Trigonal Fe3Co10Mn from first principles

This crystal was modelled from Fe3Co10Ni (P3m1; itself made from Co by substitution) by replacing Ni by Pt, then replacing Pt by Mn.

The DFT code relaxed the cell in PBEsol, with the DFT code's soft PAW datasets, plane waves to 420 eV, Gaussian smearing of 0.1 eV. That geometry also served for r2SCAN. A copy was also relaxed with the machine-learned potential PET-OMat-S.

Computing times, on virtual CPUs of a shared Intel Xeon (Granite Rapids) server
Method | k-points | One run
PBEsol | 15×15×1 | 2.1 min on 8 CPUs
r2SCAN | 15×15×1 | 6.5 min on 2 CPUs
PET-OMat-S | n/a | under 1 s on 1 CPU
One run is the wall time to compute the 14-atom cell from scratch, at fixed geometry with those k-points, plus any analysis of its bands, orbitals and charges, which differs between methods.

The formation energy's elemental references include antiferromagnetic fcc Mn. The spins were started parallel, and another order may lie lower.

The crystal is trigonal, P3m1 (No. 156), with a = 2.450 Å, c = 28.035 Å. Its sites are Fe 1c (2/3, 1/3, 0.1059), 1b (1/3, 2/3, 0.3240), 1b (1/3, 2/3, 0.7473); Co 1b (1/3, 2/3, 0.0324), 1b (1/3, 2/3, 0.1798), 1c (2/3, 1/3, 0.2502), 1c (2/3, 1/3, 0.3976), 1b (1/3, 2/3, 0.4679), 1c (2/3, 1/3, 0.5389), 1c (2/3, 1/3, 0.6758), 1c (2/3, 1/3, 0.8200), 1b (1/3, 2/3, 0.8907), 1c (2/3, 1/3, 0.9618); Mn 1b (1/3, 2/3, 0.6075).

At 0 K, PET-OMat-S finds no imaginary vibration at the zone centre. In PBEsol it is unstable against its elements.

Property | PBEsol | PET-OMat-S | r2SCAN
Formation energy (eV/atom) | 0.043 | 0.041 | n/a
Spin moment per atom (μB) | 1.38 | n/a | 1.98
Volume per atom (Å³) | 10.41 | 10.73 | n/a
Bulk modulus (GPa) | n/a | 94 | n/a

It has no band gap in PBEsol, and the states at the Fermi level are mainly Co d and Fe d.